Relaxed structures: TiMoSSe3

Biaxial strain was applied to TiMoSSe3 in the (0001) plane. Positive strain is tensile. The atoms and the rest of the lattice relaxed, so that the only stress is the imposed one.

TiMoSSe3 (P3m1), -1% biaxial strain in the (0001) plane, relaxed in PBE+D3(BJ) (VASP):
{"group": "P3m1", "cell": {"a": 3.286, "c": 24.863}, "sites": [["Mo", "1a", 0, 0, 0.1229], ["Mo", "1c", "2/3", "1/3", 0.3789], ["S", "1a", 0, 0, 0.4392], ["S", "1a", 0, 0, 0.9389], ["Se", "1a", 0, 0, 0.311], ["Se", "1a", 0, 0, 0.8117], ["Se", "1c", "2/3", "1/3", 0.0556], ["Se", "1c", "2/3", "1/3", 0.1901], ["Se", "1c", "2/3", "1/3", 0.5568], ["Se", "1c", "2/3", "1/3", 0.6906], ["Ti", "1a", 0, 0, 0.6239], ["Ti", "1c", "2/3", "1/3", 0.8803]]}

TiMoSSe3 (P3m1), -2% biaxial strain in the (0001) plane, relaxed in PBE+D3(BJ) (VASP):
{"group": "P3m1", "cell": {"a": 3.252, "c": 24.994}, "sites": [["Mo", "1a", 0, 0, 0.123], ["Mo", "1c", "2/3", "1/3", 0.3786], ["S", "1a", 0, 0, 0.4391], ["S", "1a", 0, 0, 0.9392], ["Se", "1a", 0, 0, 0.3106], ["Se", "1a", 0, 0, 0.8119], ["Se", "1c", "2/3", "1/3", 0.0555], ["Se", "1c", "2/3", "1/3", 0.1903], ["Se", "1c", "2/3", "1/3", 0.5566], ["Se", "1c", "2/3", "1/3", 0.6908], ["Ti", "1a", 0, 0, 0.6238], ["Ti", "1c", "2/3", "1/3", 0.8805]]}

TiMoSSe3 (P3m1), -3% biaxial strain in the (0001) plane, relaxed in PBE+D3(BJ) (VASP):
{"group": "P3m1", "cell": {"a": 3.219, "c": 25.144}, "sites": [["Mo", "1a", 0, 0, 0.123], ["Mo", "1c", "2/3", "1/3", 0.3782], ["S", "1a", 0, 0, 0.4389], ["S", "1a", 0, 0, 0.9397], ["Se", "1a", 0, 0, 0.3102], ["Se", "1a", 0, 0, 0.8121], ["Se", "1c", "2/3", "1/3", 0.0555], ["Se", "1c", "2/3", "1/3", 0.1905], ["Se", "1c", "2/3", "1/3", 0.5562], ["Se", "1c", "2/3", "1/3", 0.691], ["Ti", "1a", 0, 0, 0.6237], ["Ti", "1c", "2/3", "1/3", 0.8809]]}

TiMoSSe3 (P3m1), -3% biaxial strain in the (0001) plane, other dimensions held, relaxed in PBE+D3(BJ) (VASP):
{"group": "P3m1", "cell": {"a": 3.219, "c": 24.735}, "sites": [["Mo", "1a", 0, 0, 0.1229], ["Mo", "1c", "2/3", "1/3", 0.3785], ["S", "1a", 0, 0, 0.44], ["S", "1a", 0, 0, 0.9402], ["Se", "1a", 0, 0, 0.3095], ["Se", "1a", 0, 0, 0.811], ["Se", "1c", "2/3", "1/3", 0.0544], ["Se", "1c", "2/3", "1/3", 0.1913], ["Se", "1c", "2/3", "1/3", 0.5555], ["Se", "1c", "2/3", "1/3", 0.692], ["Ti", "1a", 0, 0, 0.6239], ["Ti", "1c", "2/3", "1/3", 0.8806]]}
